Relaxed structures from a DFT study of interstitial H in ZrO2 (P42/nmc)

They can include metastable forms and reference structures, such as a clean host or a free molecule. Learned potentials proposed many of the starting structures, and made any amorphous part.

A periodic cell (HO96Zr48, charge +1), relaxed in r2SCAN:
145
Lattice="0 -7.2017 10.4544 7.2017 -10.8025 0 7.2017 10.8025 0" pbc="T T T"
O 11.753 0.897 0.233
O 4.606 -6.369 0.272
O 8.14 -6.238 0.272
O 4.539 -2.737 0.273
O 8.097 -2.68 0.271
O 11.807 -2.639 0.278
O 4.467 0.899 0.274
O 8.106 0.899 0.264
O 4.537 4.534 0.272
O 8.098 4.475 0.272
O 8.14 8.031 0.275
O 1.359 0.896 0.517
H 2.164 0.892 1.073
Zr 4.503 -4.54 1.301
Zr 11.705 -4.467 1.306
Zr 8.096 -4.442 1.32
Zr 4.489 -0.926 1.286
Zr 8.075 -0.891 1.321
Zr 11.663 -0.873 1.334
Zr 4.492 2.723 1.287
Zr 8.074 2.685 1.322
Zr 11.662 2.67 1.332
Zr 8.095 6.237 1.323
Zr 8.041 -7.942 1.373
Zr 0.835 -1.068 1.375
O 9.892 -8.123 2.323
O 2.689 -4.499 2.344
O 9.892 -4.507 2.349
O 2.687 -0.875 2.321
O 6.288 2.7 2.35
O 9.884 2.691 2.348
O 6.261 -8.07 2.371
O 6.301 -4.515 2.353
O 6.288 -0.909 2.35
O 9.886 -0.898 2.353
O 13.463 -0.93 2.375
O 6.303 6.312 2.355
O 4.472 -6.292 2.881
O 8.091 -6.335 2.887
O 0.887 -2.67 2.892
O 4.488 -2.701 2.876
O 8.09 -2.701 2.882
O 11.678 -2.716 2.891
O 4.487 0.896 2.891
O 8.082 0.895 2.884
O 11.686 0.898 2.873
O 4.493 4.499 2.876
O 8.089 4.497 2.9
O 8.057 -9.9 2.957
Zr 2.688 -6.297 3.937
Zr 6.267 -6.299 3.937
Zr 9.91 -6.305 3.926
Zr 2.706 -2.707 3.929
Zr 6.282 -2.691 3.92
Zr 9.885 -2.704 3.932
Zr 13.471 -2.713 3.95
Zr 2.677 0.89 3.932
Zr 6.271 0.9 3.92
Zr 9.879 0.899 3.936
Zr 6.279 4.491 3.934
Zr 6.283 -9.912 3.952
O 6.29 -11.711 4.983
O 6.291 -8.103 4.975
O 9.894 -8.104 4.958
O 2.69 -4.499 4.958
O 6.29 -4.493 4.962
O 9.9 -4.505 4.963
O 13.481 -4.514 4.97
O 2.68 -0.912 4.958
O 6.296 -0.899 4.966
O 9.893 -0.904 4.962
O 6.287 2.693 4.967
O 9.896 2.702 4.955
O 4.487 -9.909 5.496
O 8.089 -9.91 5.533
O 4.506 -6.301 5.482
O 8.088 -6.299 5.496
O 11.685 -6.309 5.481
O 0.88 -2.717 5.508
O 4.491 -2.696 5.485
O 8.097 -2.701 5.495
O 11.698 -2.701 5.498
O 4.484 0.89 5.5
O 8.109 0.904 5.505
O 8.093 4.498 5.543
Zr 8.105 -11.715 6.545
Zr 4.517 -8.106 6.528
Zr 8.092 -8.104 6.534
Zr 11.685 -8.116 6.521
Zr 4.518 -4.499 6.527
Zr 8.093 -4.499 6.528
Zr 11.687 -4.501 6.522
Zr 4.512 -0.904 6.542
Zr 8.107 -0.901 6.537
Zr 11.714 -0.899 6.546
Zr 0.906 -4.498 6.56
Zr 8.109 2.69 6.556
O 2.722 -4.54 7.55
O 6.308 -11.74 7.593
O 9.911 -11.694 7.573
O 2.72 -8.068 7.55
O 6.308 -8.127 7.584
O 9.89 -8.117 7.575
O 6.309 -4.483 7.576
O 9.888 -4.491 7.572
O 13.485 -4.533 7.583
O 6.31 -0.871 7.582
O 9.907 -0.918 7.572
O 6.284 2.729 7.581
O 8.123 -13.537 8.118
O 4.511 -9.922 8.098
O 8.104 -9.925 8.13
O 4.553 -6.305 8.08
O 8.095 -6.306 8.108
O 11.653 -6.302 8.069
O 4.513 -2.691 8.095
O 8.102 -2.687 8.115
O 11.718 -2.728 8.12
O 4.518 0.92 8.122
O 8.122 0.927 8.117
O 0.905 -6.303 8.226
Zr 9.906 -9.885 9.13
Zr 2.768 -6.304 9.103
Zr 13.421 -6.304 9.066
Zr 9.907 -2.725 9.126
Zr 6.324 -13.528 9.162
Zr 2.728 -9.938 9.153
Zr 6.301 -9.913 9.157
Zr 6.31 -6.305 9.155
Zr 9.871 -6.304 9.15
Zr 2.73 -2.67 9.154
Zr 6.301 -2.696 9.153
Zr 6.326 0.919 9.161
O 2.785 -8.156 10.134
O 2.782 -4.453 10.135
O 6.526 -15.395 10.208
O 6.317 -11.719 10.185
O 9.963 -11.655 10.197
O 6.293 -8.097 10.195
O 9.923 -8.095 10.198
O 13.727 -8.018 10.208
O 6.292 -4.509 10.19
O 9.924 -4.512 10.194
O 9.964 -0.954 10.193
O 6.317 -0.891 10.181

A periodic cell (HO96Zr48, charge +1), relaxed in r2SCAN:
145
Lattice="0 -7.2017 10.4544 7.2017 -10.8025 0 7.2017 10.8025 0" pbc="T T T"
O 4.487 0.911 0.247
O 4.495 -6.307 0.269
O 8.099 -6.295 0.268
O 4.494 -2.696 0.259
O 8.092 -2.694 0.279
O 11.685 -2.691 0.265
O 0.891 0.904 0.271
O 8.081 0.916 0.273
O 11.7 0.899 0.264
O 4.473 4.517 0.263
O 8.096 4.5 0.275
O 8.098 8.1 0.278
Zr 8.084 -8.097 1.297
Zr 4.471 -4.502 1.296
Zr 8.106 -4.499 1.302
Zr 11.677 -4.489 1.3
Zr 0.875 -0.901 1.294
Zr 4.482 -0.887 1.281
Zr 8.079 -0.886 1.303
Zr 11.673 -0.898 1.313
Zr 4.464 2.714 1.283
Zr 8.11 2.706 1.308
Zr 11.686 2.692 1.308
Zr 8.088 6.296 1.296
O 9.87 -8.07 2.341
O 6.295 -4.454 2.347
O 9.891 -0.882 2.34
O 13.484 -0.891 2.349
O 6.255 -0.83 2.275
O 6.285 2.679 2.338
O 6.287 6.313 2.331
O 6.291 -8.092 2.35
O 2.675 -4.498 2.351
O 9.886 -4.475 2.357
O 2.683 -0.894 2.359
O 9.897 2.723 2.355
O 8.084 -9.898 2.878
O 4.506 -6.272 2.879
O 8.091 -6.281 2.884
O 0.883 -2.688 2.885
O 4.473 -2.711 2.863
O 11.69 -2.694 2.882
O 8.081 -2.638 2.918
O 8.099 0.908 2.909
O 11.692 0.917 2.881
O 4.447 0.951 2.856
O 4.499 4.504 2.878
O 8.091 4.509 2.888
Zr 6.233 1.054 3.842
Zr 6.273 -9.917 3.913
Zr 6.296 -6.368 3.911
Zr 2.704 -6.264 3.931
Zr 9.902 -6.343 3.93
Zr 6.242 -2.873 3.875
Zr 2.665 -2.673 3.897
Zr 9.889 -2.727 3.943
Zr 13.476 -2.689 3.909
Zr 2.656 0.868 3.901
Zr 9.893 0.923 3.948
Zr 6.291 4.558 3.909
H 7.567 -0.923 4.153
O 6.766 -0.898 4.714
O 6.309 -11.704 4.968
O 10.013 -8.169 4.955
O 6.303 -8.126 4.962
O 6.346 -4.574 4.965
O 9.944 -4.536 4.96
O 13.502 -4.48 4.96
O 2.815 -4.434 4.961
O 2.757 -0.901 4.999
O 9.876 -0.902 4.96
O 9.946 2.736 4.958
O 6.347 2.764 4.954
O 4.498 -9.91 5.491
O 8.127 -9.914 5.49
O 8.172 -6.355 5.49
O 4.52 -6.291 5.5
O 11.722 -6.316 5.506
O 0.926 -2.693 5.49
O 11.698 -2.696 5.495
O 4.734 -2.615 5.485
O 4.734 0.809 5.476
O 8.171 4.553 5.494
O 8.184 -2.755 5.552
O 8.201 0.949 5.556
Zr 8.073 -11.706 6.538
Zr 4.501 -8.095 6.531
Zr 11.732 -8.129 6.521
Zr 4.524 -4.484 6.528
Zr 8.133 -4.538 6.534
Zr 11.704 -4.51 6.531
Zr 11.712 -0.902 6.531
Zr 8.131 2.734 6.528
Zr 8.108 -8.126 6.56
Zr 0.905 -4.479 6.561
Zr 4.421 -0.901 6.622
Zr 8.171 -0.9 6.582
O 6.309 -0.903 7.46
O 6.295 -11.7 7.579
O 9.854 -11.706 7.618
O 2.711 -8.081 7.588
O 6.304 -8.082 7.557
O 9.924 -8.127 7.564
O 2.716 -4.477 7.569
O 6.326 -4.471 7.571
O 9.918 -4.516 7.591
O 13.504 -4.515 7.571
O 9.957 -0.901 7.606
O 6.324 2.669 7.568
O 8.087 -13.514 8.113
O 4.507 -9.877 8.103
O 8.091 -9.887 8.114
O 0.905 -6.285 8.114
O 4.51 -6.263 8.093
O 8.113 -6.314 8.113
O 11.714 -6.333 8.104
O 4.484 -2.672 8.106
O 8.126 -2.666 8.138
O 11.712 -2.722 8.11
O 4.486 0.867 8.105
O 8.123 0.861 8.136
Zr 2.713 -6.302 9.14
Zr 6.307 -6.287 9.144
Zr 9.916 -6.296 9.143
Zr 13.51 -6.301 9.149
Zr 6.31 -2.704 9.126
Zr 6.311 0.909 9.129
Zr 6.293 -13.504 9.158
Zr 2.716 -9.898 9.159
Zr 6.291 -9.899 9.153
Zr 9.888 -9.886 9.166
Zr 2.686 -2.699 9.164
Zr 9.921 -2.702 9.16
O 6.294 -0.898 10.144
O 6.298 -15.304 10.19
O 6.29 -11.704 10.191
O 9.881 -11.694 10.206
O 2.687 -8.095 10.191
O 6.29 -8.095 10.153
O 9.884 -8.09 10.186
O 13.514 -8.107 10.181
O 2.693 -4.501 10.189
O 6.279 -4.482 10.18
O 9.899 -4.506 10.201
O 9.914 -0.9 10.205

A periodic cell (HO40Zr20, charge +1), relaxed in r2SCAN:
61
Lattice="3.6008 7.2017 -5.2272 3.6008 7.2017 5.2272 7.2017 -3.6008 -5.2272" pbc="T T T"
O 9.89 2.691 -8.073
O 8.096 4.499 -7.6
Zr 6.321 4.528 -6.524
Zr 9.906 4.495 -6.534
O 6.29 2.706 -5.508
O 9.893 2.709 -5.476
O 9.926 6.29 -5.463
O 6.212 6.363 -5.515
O 13.519 9.89 -5.471
O 4.499 4.487 -4.968
O 8.062 4.544 -4.993
O 8.112 8.099 -5.049
O 8.11 0.942 -4.927
O 11.678 8.107 -4.935
Zr 4.548 2.678 -3.955
Zr 8.118 2.772 -3.932
Zr 4.486 6.224 -3.866
Zr 8.11 6.326 -3.912
Zr 11.72 6.29 -3.888
Zr 8.115 9.859 -3.915
Zr 11.714 9.907 -3.908
Zr 8.086 -0.727 -3.757
O 2.758 2.666 -2.874
O 9.897 2.722 -2.861
O 6.327 2.769 -2.891
O 6.299 6.286 -2.893
O 9.897 6.309 -2.873
O 6.326 9.95 -2.851
O 9.895 9.877 -2.885
O 6.292 -0.921 -2.831
O 4.63 0.918 -2.457
O 8.111 4.529 -2.379
O 8.08 8.093 -2.4
O 8.138 11.757 -2.354
O 8.111 0.901 -2.317
O 4.48 4.526 -2.343
O 4.513 8.106 -2.277
O 11.71 8.065 -2.325
Zr 2.876 0.835 -1.51
Zr 2.676 4.464 -1.263
Zr 6.312 4.486 -1.348
Zr 9.891 4.5 -1.307
Zr 6.292 8.087 -1.27
Zr 9.884 8.104 -1.333
Zr 6.358 11.706 -1.283
Zr 6.346 0.894 -1.234
O 2.497 2.547 -0.263
O 6.285 2.717 -0.26
O 6.269 6.253 -0.272
O 9.857 6.339 -0.261
O 6.28 9.911 -0.253
H 1.437 1.449 -0.007
O 8.123 4.478 0.228
O 8.065 8.098 0.211
O 4.369 4.435 0.27
O 4.521 8.085 0.329
O 0.683 0.946 0.414
Zr 8.156 6.272 1.24
Zr 4.484 6.263 1.306
O 6.348 6.353 2.31
O 4.524 8.116 2.964

A periodic cell (HO40Zr20, charge +1), relaxed in HSE06:
61
Lattice="3.6008 7.2017 -5.2272 3.6008 7.2017 5.2272 7.2017 -3.6008 -5.2272" pbc="T T T"
O 9.864 2.702 -8.101
O 8.103 4.549 -7.622
Zr 6.321 4.523 -6.553
Zr 9.885 4.513 -6.516
O 6.301 2.705 -5.546
O 9.913 2.696 -5.506
O 6.313 6.317 -5.518
O 9.929 6.317 -5.502
O 13.53 9.928 -5.498
O 8.103 0.922 -4.962
O 4.499 4.489 -4.972
O 8.102 4.518 -5.011
O 8.103 8.108 -5.023
O 11.713 8.118 -4.959
Zr 4.509 2.669 -3.958
Zr 8.09 2.74 -3.958
Zr 8.047 6.312 -3.952
Zr 4.457 6.203 -3.862
Zr 11.69 6.339 -3.884
Zr 8.101 9.886 -3.942
Zr 11.694 9.923 -3.943
Zr 8.136 -0.787 -3.838
O 6.326 -0.872 -2.884
O 2.723 2.639 -2.89
O 6.3 2.719 -2.93
O 9.883 2.818 -2.901
O 6.263 6.324 -2.895
O 9.855 6.252 -2.9
O 6.338 9.949 -2.864
O 9.901 9.926 -2.921
O 4.603 0.911 -2.425
O 8.147 0.928 -2.351
O 4.455 4.512 -2.362
O 7.99 4.529 -2.429
O 8.095 8.101 -2.393
O 8.117 11.785 -2.357
O 11.683 8.053 -2.348
O 4.497 8.14 -2.204
Zr 2.901 0.904 -1.375
Zr 9.694 4.506 -1.38
Zr 6.369 0.895 -1.31
Zr 2.657 4.486 -1.286
Zr 6.225 4.504 -1.315
Zr 6.312 8.101 -1.292
Zr 9.875 8.077 -1.318
Zr 6.347 11.714 -1.279
H 0.897 0.957 -0.481
O 2.696 2.692 -0.262
O 6.305 2.702 -0.305
O 6.27 6.294 -0.286
O 9.884 6.292 -0.277
O 6.306 9.914 -0.27
O 8.096 4.502 0.202
O 8.101 8.092 0.218
O 4.503 4.489 0.255
O 0.914 0.916 0.52
O 4.503 8.11 0.457
Zr 4.504 6.261 1.313
Zr 8.144 6.298 1.279
O 6.326 6.404 2.315
O 4.497 8.163 3.288

A periodic cell (HO40Zr20, net moment 1 μB), relaxed in HSE06:
61
Lattice="3.6008 7.2017 -5.2272 3.6008 7.2017 5.2272 7.2017 -3.6008 -5.2272" pbc="T T T"
O 9.911 2.709 -8.128
O 8.109 4.505 -7.562
Zr 6.31 4.496 -6.54
Zr 9.907 4.486 -6.545
O 6.311 2.699 -5.517
O 9.898 2.691 -5.515
O 6.3 6.315 -5.512
O 9.928 6.277 -5.522
O 13.483 9.887 -5.514
O 8.105 4.5 -4.951
O 8.195 8.091 -4.965
O 8.1 0.888 -4.948
O 4.502 4.5 -4.948
O 11.699 8.089 -4.945
Zr 8.103 -0.906 -3.922
Zr 4.496 2.699 -3.917
Zr 8.102 2.689 -3.917
Zr 4.496 6.29 -3.928
Zr 8.108 6.283 -3.92
Zr 11.7 6.286 -3.933
H 6.303 8.124 -3.926
Zr 8.112 9.894 -3.927
Zr 11.703 9.893 -3.932
O 6.308 -0.889 -2.903
O 2.694 2.704 -2.902
O 6.297 2.715 -2.906
O 9.909 2.708 -2.904
O 6.298 6.226 -2.887
O 9.901 6.31 -2.905
O 9.898 9.914 -2.903
O 6.308 10.01 -2.889
O 4.504 0.916 -2.338
O 8.096 0.934 -2.332
O 4.487 4.488 -2.328
O 8.114 4.494 -2.337
O 4.524 8.12 -2.339
O 8.085 8.11 -2.337
O 11.702 8.121 -2.333
O 8.121 11.74 -2.327
Zr 2.701 0.891 -1.345
Zr 6.307 0.895 -1.301
Zr 2.695 4.493 -1.312
Zr 6.309 4.495 -1.325
Zr 9.905 4.491 -1.301
Zr 6.306 8.089 -1.283
Zr 9.903 8.103 -1.315
Zr 6.303 11.697 -1.322
O 2.706 2.676 -0.286
O 6.324 2.705 -0.291
O 6.308 6.294 -0.284
O 9.877 6.313 -0.298
O 6.299 9.895 -0.286
O 0.808 0.897 0.263
O 4.5 4.491 0.278
O 8.108 4.499 0.28
O 4.508 8.084 0.278
O 8.097 8.107 0.279
Zr 4.51 6.285 1.314
Zr 8.114 6.297 1.291
O 6.317 6.318 2.324
O 4.502 8.108 2.888

A periodic cell (HO40Zr20, charge -1), relaxed in HSE06:
61
Lattice="3.6008 7.2017 -5.2272 3.6008 7.2017 5.2272 7.2017 -3.6008 -5.2272" pbc="T T T"
O 9.916 2.716 -8.122
O 8.127 4.506 -7.558
Zr 9.927 4.445 -6.546
Zr 6.338 4.489 -6.537
O 10.085 6.235 -5.614
O 6.316 2.698 -5.504
O 9.882 2.657 -5.515
O 6.271 6.301 -5.462
O 13.452 9.936 -5.496
O 8.259 7.939 -5.058
O 8.12 4.502 -4.954
O 8.094 0.819 -4.944
O 4.434 4.5 -4.865
O 11.741 8.086 -4.922
Zr 11.687 6.225 -3.992
Zr 4.482 6.35 -3.964
Zr 8.01 9.683 -4.003
Zr 8.351 -1.015 -3.885
Zr 8.101 2.635 -3.91
Zr 4.472 2.695 -3.886
Zr 8.01 6.239 -3.871
H 6.313 8.449 -3.871
Zr 11.653 9.883 -3.921
O 6.379 -0.87 -2.988
O 9.889 6.282 -2.987
O 2.664 2.699 -2.921
O 6.289 2.738 -2.912
O 9.892 2.796 -2.929
O 9.818 9.955 -2.889
O 6.427 10.341 -2.856
O 6.236 6.197 -2.839
O 4.526 0.942 -2.368
O 8.08 8.084 -2.365
O 8.113 1.037 -2.309
O 4.462 4.429 -2.254
O 8.066 4.514 -2.325
O 4.542 8.151 -2.348
O 11.666 8.164 -2.329
O 8.161 12.056 -2.151
Zr 2.714 0.837 -1.368
Zr 9.897 4.486 -1.356
Zr 6.331 0.842 -1.348
Zr 6.279 4.438 -1.275
Zr 2.66 4.49 -1.322
Zr 6.312 8.016 -1.262
Zr 9.884 8.106 -1.312
Zr 6.315 11.728 -1.257
O 9.706 6.305 -0.405
O 6.305 2.629 -0.279
O 2.752 2.672 -0.336
O 6.304 6.265 -0.267
O 6.27 9.863 -0.314
O 0.744 0.912 0.191
O 8.032 4.47 0.305
O 4.53 8.016 0.258
O 8.069 8.122 0.257
O 4.538 4.44 0.375
Zr 8.189 6.291 1.261
Zr 4.546 6.219 1.366
O 6.391 6.382 2.333
O 4.519 8.115 2.868

A periodic cell (HO40Zr20, net moment 1 μB), relaxed in HSE06:
61
Lattice="3.6008 7.2017 -5.2272 3.6008 7.2017 5.2272 7.2017 -3.6008 -5.2272" pbc="T T T"
O 9.829 2.691 -8.126
O 8.076 4.521 -7.628
Zr 6.305 4.526 -6.543
Zr 9.849 4.489 -6.532
O 6.273 2.699 -5.568
O 9.927 2.681 -5.524
O 6.315 6.325 -5.531
O 9.938 6.256 -5.464
O 13.52 9.919 -5.523
O 8.087 0.914 -5.011
O 4.494 4.502 -4.969
O 8.087 4.508 -5.023
O 8.138 8.07 -5.019
O 11.712 8.083 -4.981
Zr 4.511 2.684 -3.95
Zr 8.1 2.704 -3.974
Zr 8.1 9.857 -3.968
Zr 11.664 9.903 -3.968
Zr 4.438 6.223 -3.858
Zr 8.048 6.286 -3.936
Zr 11.694 6.306 -3.873
Zr 8.13 -0.795 -3.709
O 6.29 2.822 -2.972
O 9.922 2.908 -2.951
O 2.724 2.667 -2.872
O 6.255 6.302 -2.917
O 9.866 6.25 -2.895
O 9.884 9.907 -2.936
O 6.257 -0.87 -2.831
O 6.395 9.945 -2.799
O 4.62 0.963 -2.422
O 8.163 1.142 -2.402
O 8.008 4.558 -2.417
O 11.67 8.046 -2.372
O 8.087 8.06 -2.386
O 4.432 4.539 -2.346
O 8.111 11.824 -2.344
O 4.478 8.052 -2.217
Zr 2.927 0.914 -1.374
Zr 9.71 4.501 -1.382
Zr 6.415 0.809 -1.309
Zr 2.627 4.46 -1.288
Zr 6.224 4.473 -1.338
Zr 6.303 8.104 -1.279
Zr 9.877 8.059 -1.313
Zr 6.334 11.678 -1.274
H 0.912 1.019 -0.466
O 6.32 2.67 -0.334
O 6.302 6.282 -0.305
O 9.804 6.288 -0.277
O 2.784 2.685 -0.248
O 6.321 9.91 -0.235
O 8.082 4.479 0.206
O 8.081 8.105 0.229
O 4.547 4.481 0.271
O 4.566 8.098 0.439
O 0.9 0.932 0.523
Zr 8.128 6.295 1.246
Zr 4.519 6.252 1.306
O 6.335 6.42 2.311
O 4.522 8.222 3.269

A periodic cell (HO40Zr20, charge +1), relaxed in DD-RSH-CAM:
61
Lattice="3.6008 7.2017 -5.2272 3.6008 7.2017 5.2272 7.2017 -3.6008 -5.2272" pbc="T T T"
O 9.86 2.7 -8.111
O 8.105 4.551 -7.613
Zr 6.323 4.522 -6.558
Zr 9.883 4.512 -6.515
O 6.301 2.704 -5.563
O 9.911 2.696 -5.516
O 6.318 6.313 -5.53
O 9.926 6.317 -5.516
O 13.525 9.927 -5.507
O 4.498 4.49 -4.959
O 8.101 4.517 -5.003
O 8.098 8.108 -5.016
O 8.106 0.922 -4.949
O 11.707 8.119 -4.95
O 4.511 8.118 -4.682
Zr 4.506 2.666 -3.96
Zr 8.091 2.744 -3.957
Zr 8.043 6.312 -3.954
Zr 4.453 6.196 -3.855
Zr 11.688 6.345 -3.888
Zr 8.101 9.884 -3.949
Zr 11.695 9.925 -3.949
Zr 8.141 -0.778 -3.829
O 6.328 -0.87 -2.895
O 2.721 2.637 -2.902
O 6.299 2.721 -2.947
O 9.883 2.819 -2.913
O 9.856 6.248 -2.916
O 6.261 6.324 -2.907
O 9.901 9.926 -2.94
O 6.342 9.952 -2.873
O 4.603 0.913 -2.416
O 7.991 4.529 -2.421
O 8.093 8.098 -2.385
O 8.149 0.922 -2.339
O 4.452 4.518 -2.35
O 11.682 8.047 -2.337
O 8.117 11.792 -2.345
O 4.499 8.139 -2.186
Zr 2.895 0.904 -1.376
Zr 9.7 4.507 -1.38
Zr 6.369 0.894 -1.314
Zr 2.654 4.488 -1.283
Zr 6.226 4.508 -1.319
Zr 6.315 8.102 -1.288
Zr 9.871 8.077 -1.323
Zr 6.35 11.714 -1.277
H 0.899 0.944 -0.445
O 2.7 2.694 -0.272
O 6.305 2.703 -0.323
O 6.272 6.295 -0.298
O 9.88 6.297 -0.29
O 6.31 9.915 -0.281
O 8.101 4.502 0.209
O 8.101 8.094 0.227
O 4.508 4.489 0.266
O 4.502 8.111 0.475
Zr 4.507 6.261 1.313
Zr 8.149 6.299 1.275
O 6.33 6.406 2.301
O 4.497 8.156 3.305

A periodic cell (HO40Zr20, net moment 1 μB), relaxed in DD-RSH-CAM:
61
Lattice="3.6008 7.2017 -5.2272 3.6008 7.2017 5.2272 7.2017 -3.6008 -5.2272" pbc="T T T"
O 9.91 2.708 -8.142
O 8.11 4.506 -7.549
Zr 6.313 4.498 -6.536
Zr 9.909 4.485 -6.543
O 6.31 2.699 -5.53
O 9.898 2.69 -5.529
O 6.301 6.315 -5.527
O 9.93 6.276 -5.536
O 13.483 9.885 -5.528
O 8.099 0.888 -4.934
O 4.501 4.5 -4.935
O 8.105 4.5 -4.936
O 8.201 8.091 -4.95
O 11.697 8.09 -4.933
Zr 8.105 -0.906 -3.922
Zr 4.497 2.701 -3.917
Zr 8.104 2.69 -3.918
Zr 4.498 6.29 -3.929
Zr 8.108 6.284 -3.922
Zr 11.696 6.286 -3.936
H 6.304 8.12 -3.926
Zr 8.109 9.894 -3.931
Zr 11.704 9.894 -3.934
O 6.309 -0.889 -2.917
O 2.691 2.702 -2.916
O 6.298 2.717 -2.919
O 9.909 2.705 -2.916
O 6.3 6.219 -2.9
O 9.901 6.31 -2.917
O 9.898 9.915 -2.917
O 6.308 10.015 -2.903
O 4.504 0.917 -2.327
O 8.093 0.935 -2.319
O 4.485 4.487 -2.317
O 8.115 4.493 -2.323
O 4.522 8.117 -2.324
O 8.087 8.112 -2.323
O 11.702 8.12 -2.32
O 8.125 11.742 -2.314
Zr 2.704 0.892 -1.341
Zr 6.302 0.895 -1.297
Zr 2.695 4.491 -1.308
Zr 6.307 4.496 -1.327
Zr 9.907 4.49 -1.298
Zr 6.305 8.091 -1.284
Zr 9.902 8.104 -1.315
Zr 6.302 11.694 -1.326
O 2.703 2.677 -0.301
O 6.326 2.707 -0.303
O 6.31 6.295 -0.296
O 9.876 6.314 -0.31
O 6.298 9.895 -0.298
O 0.802 0.897 0.277
O 4.502 4.491 0.292
O 8.11 4.5 0.293
O 4.512 8.083 0.291
O 8.094 8.107 0.291
Zr 4.508 6.283 1.312
Zr 8.115 6.298 1.292
O 6.316 6.321 2.312
O 4.504 8.106 2.9

A periodic cell (HO40Zr20, charge -1), relaxed in DD-RSH-CAM:
61
Lattice="3.6008 7.2017 -5.2272 3.6008 7.2017 5.2272 7.2017 -3.6008 -5.2272" pbc="T T T"
O 9.918 2.72 -8.137
O 8.129 4.507 -7.548
Zr 9.927 4.441 -6.544
Zr 6.344 4.487 -6.533
O 10.095 6.231 -5.629
O 6.313 2.698 -5.517
O 9.877 2.655 -5.529
O 6.273 6.305 -5.474
O 13.451 9.932 -5.512
O 8.273 7.941 -5.04
O 8.098 0.816 -4.932
O 4.428 4.499 -4.859
O 8.116 4.503 -4.938
O 11.742 8.084 -4.91
Zr 11.684 6.223 -4.001
Zr 4.482 6.345 -3.965
Zr 8.011 9.691 -4.003
Zr 8.343 -1.014 -3.884
Zr 8.102 2.632 -3.913
Zr 4.474 2.697 -3.883
Zr 8.014 6.239 -3.872
H 6.308 8.451 -3.858
Zr 11.653 9.879 -3.921
O 6.376 -0.866 -2.997
O 9.89 6.279 -2.997
O 2.661 2.7 -2.932
O 6.292 2.741 -2.926
O 9.895 2.797 -2.937
O 6.237 6.192 -2.851
O 9.819 9.952 -2.9
O 6.421 10.362 -2.873
O 4.525 0.948 -2.357
O 8.075 8.091 -2.353
O 8.108 1.049 -2.294
O 8.07 4.518 -2.312
O 4.543 8.152 -2.342
O 11.665 8.166 -2.315
O 4.459 4.42 -2.241
O 8.165 12.051 -2.149
Zr 2.72 0.839 -1.369
Zr 9.904 4.485 -1.355
Zr 6.326 0.845 -1.341
Zr 6.277 4.438 -1.278
Zr 2.658 4.491 -1.321
Zr 6.308 8.011 -1.256
Zr 9.883 8.109 -1.311
Zr 6.312 11.719 -1.262
O 9.696 6.306 -0.419
O 6.312 2.634 -0.293
O 2.749 2.671 -0.34
O 6.309 6.26 -0.276
O 6.268 9.856 -0.326
O 0.733 0.909 0.203
O 8.033 4.468 0.317
O 4.533 8.01 0.269
O 8.068 8.122 0.269
O 4.542 4.44 0.385
Zr 8.192 6.291 1.257
Zr 4.546 6.216 1.367
O 6.391 6.383 2.325
O 4.524 8.114 2.878

A periodic cell (HO40Zr20, net moment 1 μB), relaxed in DD-RSH-CAM:
61
Lattice="3.6008 7.2017 -5.2272 3.6008 7.2017 5.2272 7.2017 -3.6008 -5.2272" pbc="T T T"
O 9.822 2.692 -8.135
O 8.076 4.52 -7.617
Zr 6.308 4.527 -6.546
Zr 9.848 4.488 -6.535
O 6.267 2.701 -5.585
O 9.931 2.683 -5.536
O 6.324 6.321 -5.542
O 9.942 6.26 -5.484
O 13.515 9.916 -5.532
O 8.092 0.922 -5.007
O 4.49 4.505 -4.955
O 8.093 4.501 -5.013
O 8.134 8.066 -5.007
O 11.703 8.08 -4.973
Zr 4.507 2.682 -3.953
Zr 8.102 2.696 -3.966
Zr 8.095 9.857 -3.971
Zr 11.664 9.904 -3.974
Zr 8.044 6.278 -3.933
Zr 11.694 6.309 -3.873
Zr 4.433 6.214 -3.841
Zr 8.132 -0.8 -3.713
O 6.288 2.83 -2.988
O 9.923 2.906 -2.965
O 9.883 9.907 -2.957
O 2.722 2.67 -2.884
O 9.868 6.244 -2.913
O 6.254 6.298 -2.927
O 6.257 -0.861 -2.835
O 6.401 9.957 -2.806
O 4.621 0.978 -2.407
O 8.155 1.12 -2.378
O 8.008 4.556 -2.409
O 11.667 8.039 -2.363
O 8.086 8.055 -2.375
O 4.43 4.543 -2.331
O 8.115 11.843 -2.329
O 4.482 8.055 -2.204
Zr 2.919 0.914 -1.376
Zr 9.713 4.499 -1.385
Zr 6.4 0.819 -1.304
Zr 2.622 4.46 -1.286
Zr 6.226 4.478 -1.341
Zr 6.309 8.104 -1.275
Zr 9.874 8.06 -1.315
Zr 6.342 11.682 -1.273
H 0.91 1.003 -0.438
O 2.808 2.686 -0.265
O 6.317 2.67 -0.35
O 6.306 6.285 -0.317
O 9.783 6.292 -0.297
O 6.32 9.914 -0.249
O 8.085 4.476 0.217
O 8.079 8.106 0.242
O 4.558 4.482 0.283
O 0.896 0.918 0.537
O 4.572 8.1 0.455
Zr 8.134 6.291 1.241
Zr 4.527 6.252 1.304
O 6.343 6.429 2.295
O 4.52 8.22 3.282
